Monoclinic Fe3Co2Ni7 from first principles

Fe3Co2Ni7 was modelled from Mn3Co2Ni7 (P2/m; itself made from MnNi3 by substitution) by replacing Mn by Fe.

We optimised the atoms and lattice with plane-wave r2SCAN in our DFT code, keeping the symmetry. For comparison we relaxed it with PBEsol (our DFT code) and the machine-learned potential MACE-MPA-0.

Computing times, on virtual CPUs of a shared Intel Xeon (Granite Rapids) server
Method | k-points | One run
r2SCAN (our DFT code) | 7×9×4 | 2 min on 16 CPUs
r2SCAN (VASP) | 7×9×4 | not given
PBEsol (our DFT code) | 7×9×4 | 93 s on 8 CPUs
MACE-MPA-0 | n/a | under 1 s on 1 CPU
One run is the wall time to compute the 12-atom cell from scratch, at fixed geometry with those k-points, plus any analysis of its bands, orbitals and charges, which differs between methods.

r2SCAN tends to overstate a metal's moments. The density of states is a broadened average over interpolated bands, and can be 20% or more from the value at the Fermi level itself. The spins were started parallel, and another order may lie lower.

The crystal is monoclinic (P2/m). Its primitive cell in POSCAR format:
Fe3Co2Ni7
1.0
4.9861 0 -0.0059
0 3.4955 0
-2.3468 0 7.488
Fe Co Ni
3 2 7
Direct
0.6703 0 0.8308
0 0 0.5
0.3297 0 0.1692
0.8359 0.5 0.6653
0.1641 0.5 0.3347
0.3372 0.5 0.6682
0.5 0 0.5
0.6628 0.5 0.3318
0.8281 0 0.1649
0 0.5 0
0.1719 0 0.8351
0.5 0.5 0

Property | r2SCAN | PBEsol | MACE-MPA-0
Formation energy (eV/atom) | −0.119 | −0.067 | −0.068
Spin moment per atom (μB) | 1.45 | 1.30 | n/a
Volume per atom (Å³) | 10.87 | 10.58 | 11.20
Bulk modulus (GPa) | n/a | n/a | 201
Density of states within 0.4 eV of E_F (states/eV per atom) | 0.54 | 0.81 | n/a

It has no band gap in r2SCAN, and the states at the Fermi level are mainly Ni d and Co d.

At 0 K, MACE-MPA-0 finds no imaginary vibration in a supercell of 48 atoms.